Relaxed structures: Al2O3

In Al2O3, a fraction x of the Al atoms was replaced by V. Every composition used one cell of 10 atoms with 4 of these sites, and the atoms and the lattice relaxed.

Al2O3 (C2/m), relaxed in r2SCAN (VASP):
{"group": "C2/m", "cell": {"a": 11.795, "b": 2.909, "c": 5.619, "beta": 104.07}, "sites": [["Al", "4i", 0.0906, 0, 0.2958], ["Al", "4i", 0.158, 0.5, 0.8173], ["O", "4i", 0.0049, 0.5, 0.2428], ["O", "4i", 0.1608, 0, 0.6091], ["O", "4i", 0.1734, 0, 0.0668]]}

Al3VO6 (Cm), spin-polarized, relaxed in PBEsol (VASP):
{"group": "Cm", "cell": {"a": 10.66, "b": 2.848, "c": 6.272, "beta": 105.46}, "sites": [["Al", "2a", 0.1311, 0, 0.3206], ["Al", "2a", 0.1539, 0.5, 0.8389], ["Al", "2a", 0.35, 0, 0.1697], ["O", "2a", 0.0249, 0.5, 0.2899], ["O", "2a", 0.1573, 0, 0.0341], ["O", "2a", 0.1989, 0, 0.6382], ["O", "2a", 0.2949, 0.5, 0.3494], ["O", "2a", 0.3425, 0.5, 0.9751], ["O", "2a", 0.4823, 0, 0.7094], ["V", "2a", 0.3643, 0.5, 0.6746]]}

AlVO3 (C2/m), spin-polarized, relaxed in PBEsol (VASP):
{"group": "C2/m", "cell": {"a": 10.75, "b": 2.836, "c": 6.437, "beta": 105.49}, "sites": [["Al", "4i", 0.1526, 0.5, 0.8386], ["O", "4i", 0.0193, 0.5, 0.2901], ["O", "4i", 0.1571, 0, 0.027], ["O", "4i", 0.2003, 0, 0.6523], ["V", "4i", 0.1388, 0, 0.327]]}

AlV3O6 (Cm), spin-polarized, relaxed in PBEsol (VASP):
{"group": "Cm", "cell": {"a": 10.939, "b": 2.824, "c": 6.509, "beta": 105.44}, "sites": [["Al", "2a", 0.1525, 0.5, 0.8322], ["O", "2a", 0.023, 0.5, 0.2873], ["O", "2a", 0.155, 0, 0.0216], ["O", "2a", 0.1997, 0, 0.651], ["O", "2a", 0.2928, 0.5, 0.3625], ["O", "2a", 0.3413, 0.5, 0.9613], ["O", "2a", 0.4819, 0, 0.707], ["V", "2a", 0.1428, 0, 0.325], ["V", "2a", 0.3472, 0, 0.1735], ["V", "2a", 0.3638, 0.5, 0.6786]]}

V2O3 (C2/m), relaxed in r2SCAN (VASP):
{"group": "C2/m", "cell": {"a": 10.885, "b": 2.746, "c": 6.824, "beta": 110.39}, "sites": [["O", "4i", 0.0405, 0.5, 0.2901], ["O", "4i", 0.1581, 0, 0.0429], ["O", "4i", 0.1819, 0, 0.6503], ["V", "4i", 0.1324, 0.5, 0.8334], ["V", "4i", 0.1807, 0, 0.3531]]}

V2O3 (C2/m), relaxed in PBEsol (VASP):
{"group": "C2/m", "cell": {"a": 10.552, "b": 2.693, "c": 6.867, "beta": 109.42}, "sites": [["O", "4i", 0.0259, 0.5, 0.2977], ["O", "4i", 0.1397, 0, 0.0473], ["O", "4i", 0.1935, 0, 0.6512], ["V", "4i", 0.1588, 0.5, 0.8559], ["V", "4i", 0.161, 0, 0.3478]]}
